Tetragonal Mg5AgIn from first principles

Mg5AgIn was built from Mg5PdIn (P4/mmm) by replacing Pd by Ag.

r2SCAN: meta-GGA DFT (VASP), gave the structure
PBEsol: plane-wave DFT (VASP), relaxed for itself
MACE-MPA-0: machine-learned potential, relaxed for itself
GAM: plane-wave DFT (VASP), relaxed for itself

Computing times, on virtual CPUs of a shared Intel Xeon server
Method | k-points | One run
r2SCAN (VASP) | 9×9×6 | 3.4 min on 2 CPUs
PBEsol (VASP) | 9×9×6 | 83 s on 1 CPU
GAM (VASP) | 9×9×6 | 2.4 min on 1 CPU
rSCAN (VASP) | 9×9×6 | 4.3 min on 4 CPUs
HSEsol (VASP) | 8×8×6 | 10 min on 16 CPUs
HSE06 (VASP) | 8×8×6 | 7.3 min on 16 CPUs
MACE-MPA-0 | n/a | under 1 s on 1 CPU
One run is the wall time to compute the 7-atom cell from scratch, at fixed geometry with those k-points, plus any analysis of its bands, orbitals and charges, which differs between methods. HSEsol (VASP) takes its exact exchange from every second k-point along each axis. HSE06 (VASP) takes its exact exchange from every second k-point along each axis.

r2SCAN: This metal's shear constants change too much with the k-mesh or smearing to give. GAM is a nonseparable gradient functional of the Minnesota family, made for molecules, including those with transition metals. The density of states is a broadened average over interpolated bands, and can be 20% or more from the value at the Fermi level itself.

Property | Method and value
Formation energy (eV/atom) | r2SCAN gives −0.124, PBEsol gives −0.117, MACE-MPA-0 gives −0.097, GAM gives 0.139
Volume per atom (Å³) | r2SCAN gives 21.91, PBEsol gives 21.78, MACE-MPA-0 gives 22.64, GAM gives 22.99
Bulk modulus (GPa) | r2SCAN gives 48, PBEsol gives 47, MACE-MPA-0 gives 38, GAM gives 41
Density of states at E_F (states/eV per atom) | r2SCAN gives 0.30, PBEsol gives 0.33, GAM gives 0.34
Highest phonon at Γ (cm⁻¹) | PBEsol gives 261, MACE-MPA-0 gives 233, GAM gives 262

It has no band gap in r2SCAN. It has none in HSEsol or HSE06 either.

At 0 K, PBEsol finds no imaginary vibration at the zone centre.

data_Mg5AgIn
_symmetry_space_group_name_H-M 'P4/mmm'
_symmetry_Int_Tables_number 123
_cell_length_a 4.611
_cell_length_b 4.611
_cell_length_c 7.213
_cell_angle_alpha 90
_cell_angle_beta 90
_cell_angle_gamma 90
loop_
_atom_site_label
_atom_site_fract_x
_atom_site_fract_y
_atom_site_fract_z
Mg1 0 0 0
Mg2 0 0.5 0.2869
Ag1 0 0 0.5
In1 0.5 0.5 0